BaMgSi (P63/mmc)

This crystal was modelled from BaZnSi (P63/mmc) by replacing Zn by Mg.

VASP relaxed the cell in PBEsol, with PBE PAW potentials (Mg, Si, Ba_sv_GW), a 520 eV cutoff, Gaussian smearing of 0.1 eV. That geometry also served for the hybrid HSE06 (VASP). A copy was also relaxed with the machine-learned potential MACE-MPA-0 and r2SCAN (GPAW).

Computing times, on virtual CPUs of a shared AMD EPYC server
Method | k-points | One run
PBEsol (VASP) | 9×9×4 | not given
r2SCAN (GPAW) | 9×9×4 | 5.6 min on 4 CPUs
rMS-RPBEl (VASP) | 9×9×4 | not given
HSE06 (VASP) | 8×8×4 | not given
MACE-MPA-0 | n/a | under 1 s on 1 CPU
One run is the wall time to compute the 6-atom cell from scratch, at fixed geometry with those k-points, plus any analysis of its bands, orbitals and charges, which differs between methods. HSE06 (VASP) takes its exact exchange from every second k-point along each axis.

HSE06 tends to make a metal's bands too wide and its moments too large, so a GGA is often nearer to measurement. The density of states is a broadened average over interpolated bands, and can be 20% or more from the value at the Fermi level itself.

Band gap (eV): PBEsol gives 0.00, HSE06 gives 0.00, r2SCAN gives 0.11
Formation energy (eV/atom): PBEsol gives −0.327, MACE-MPA-0 gives −0.287, r2SCAN gives −0.379
Volume per atom (Å³): PBEsol gives 29.04, MACE-MPA-0 gives 29.77, r2SCAN gives 30.69
Bulk modulus (GPa): PBEsol gives 37, MACE-MPA-0 gives 37, r2SCAN gives 37
Density of states at E_F (states/eV per atom): PBEsol gives 0.11, HSE06 gives 0.02
Shear modulus (GPa): PBEsol gives 27, MACE-MPA-0 gives 20, r2SCAN gives 29
Debye temperature from elasticity (K): PBEsol gives 291, MACE-MPA-0 gives 254, r2SCAN gives 306

It has no band gap in PBEsol, and the states at the Fermi level are mainly Si p and Ba d. It has none in HSE06 either.

At 0 K, PBEsol finds no imaginary vibration at the zone centre, though MACE-MPA-0 finds it unstable, with imaginary vibration in a supercell of 24 atoms (down to 42i cm⁻¹).

The crystal is hexagonal (P63/mmc). Its primitive cell in fractional coordinates:
a, b, c = 4.702, 4.702, 9.099 Å; α, β, γ = 90°, 90°, 120°
Si 0.3333 0.6667 0.75
Si 0.6667 0.3333 0.25
Mg 0.3333 0.6667 0.25
Mg 0.6667 0.3333 0.75
Ba 0 0 0
Ba 0 0 0.5